Relaxed structures: WMo3S8

One point defect at a time was put into WMo3S8: S vacancy (site 1 of 4); Mo vacancy (site 1 of 3); Mo vacancy (site 3 of 3). The perfect cell has 24 atoms. Its lattice was held, and the atoms relaxed.

A neutral S vacancy (site 1 of 4) in WMo3S8 (Pmm2), 24-atom cell, relaxed in PBE+D3(BJ):
23
Lattice="6.3018 0 0 -3.1509 0 -5.4579 0 12.1029 0" pbc="T T T"
Mo -0.03 0.011 -4.52
Mo 3.181 0.011 -4.52
S -0.003 4.477 -4.548
S 3.154 4.477 -4.548
S 0.001 7.609 -4.55
S 3.15 7.609 -4.55
S 1.575 10.556 -3.671
S 1.575 1.578 -3.623
Mo -1.575 6.046 -3.64
Mo 1.575 6.041 -3.64
S -1.575 10.542 -3.638
W 4.726 12.1 -1.855
W 1.575 0.008 -1.827
S 1.575 4.477 -1.821
S 4.726 4.478 -1.824
S 1.575 7.608 -1.821
S 4.726 7.609 -1.82
S 0.004 1.569 -0.921
S 3.147 1.569 -0.921
Mo 0 6.042 -0.911
Mo 3.151 6.042 -0.911
S -0.025 10.551 -0.888
S 3.176 10.551 -0.888

A neutral Mo vacancy (site 1 of 3) in WMo3S8 (Pmm2), 24-atom cell, spin-polarized, relaxed in PBE+D3(BJ):
{"group": "Amm2", "cell": {"a": 12.103, "b": 6.302, "c": 10.916}, "sites": [["Mo", "2b", 0.5, 0, 0.086], ["Mo", "4d", 0, 0.25, 0.1662], ["Mo", "4e", 0.5, 0.246, 0.332], ["S", "4c", 0.1297, 0, 0.5833], ["S", "4c", 0.1299, 0, 0.0833], ["S", "4c", 0.3719, 0, 0.9167], ["S", "4c", 0.3728, 0, 0.4167], ["S", "8f", 0.1298, 0.2499, 0.3333], ["S", "8f", 0.3727, 0.2499, 0.1667], ["W", "2a", 0, 0, 0.4171], ["W", "2a", 0, 0, 0.9171]]}
